Relaxed structures: LuScTi2O7

The Sc and Lu atoms of LuScTi2O7 were arranged in different patterns on the sites that they share. All patterns used one cell of 22 atoms with 4 of these sites, and the atoms and the lattice relaxed.

LuScTi2O7 (C2), relaxed in r2SCAN (VASP):
{"group": "C2", "cell": {"a": 6.491, "b": 9.087, "c": 5.202, "beta": 100.36}, "sites": [["Lu", "2a", 0, 0.3089, 0], ["O", "2b", 0, 0.0158, 0.5], ["O", "4c", 0.0704, 0.4992, 0.2726], ["O", "4c", 0.219, 0.8291, 0.2066], ["O", "4c", 0.2414, 0.1665, 0.1982], ["Sc", "2a", 0, 0.686, 0], ["Ti", "4c", 0.248, 0.4999, 0.6023]]}

LuScTi2O7 (C2/m), relaxed in PBEsol (GPAW):
{"group": "C2/m", "cell": {"a": 11.198, "b": 9.029, "c": 6.452, "beta": 114.23}, "sites": [["Lu", "4g", 0, 0.3099, 0], ["O", "4i", 0.1333, 0, 0.556], ["O", "4i", 0.1378, 0.5, 0.078], ["O", "4i", 0.2438, 0, 0.236], ["O", "8j", 0.1009, 0.1703, 0.8575], ["O", "8j", 0.1018, 0.3301, 0.3846], ["Sc", "4h", 0, 0.1864, 0.5], ["Ti", "4i", 0.1967, 0, 0.9313], ["Ti", "4i", 0.2002, 0.5, 0.458]]}

LuScTi2O7 (C2/c), relaxed in PBEsol (GPAW):
{"group": "C2/c", "cell": {"a": 11.192, "b": 9.037, "c": 6.447, "beta": 113.98}, "sites": [["Lu", "4e", 0, 0.0657, 0.25], ["O", "4c", 0.25, 0.25, 0], ["O", "8f", 0.0965, 0.4198, 0.6194], ["O", "8f", 0.1054, 0.0803, 0.6242], ["O", "8f", 0.136, 0.2579, 0.3177], ["Sc", "4e", 0, 0.4406, 0.25], ["Ti", "8f", 0.1982, 0.252, 0.695]]}
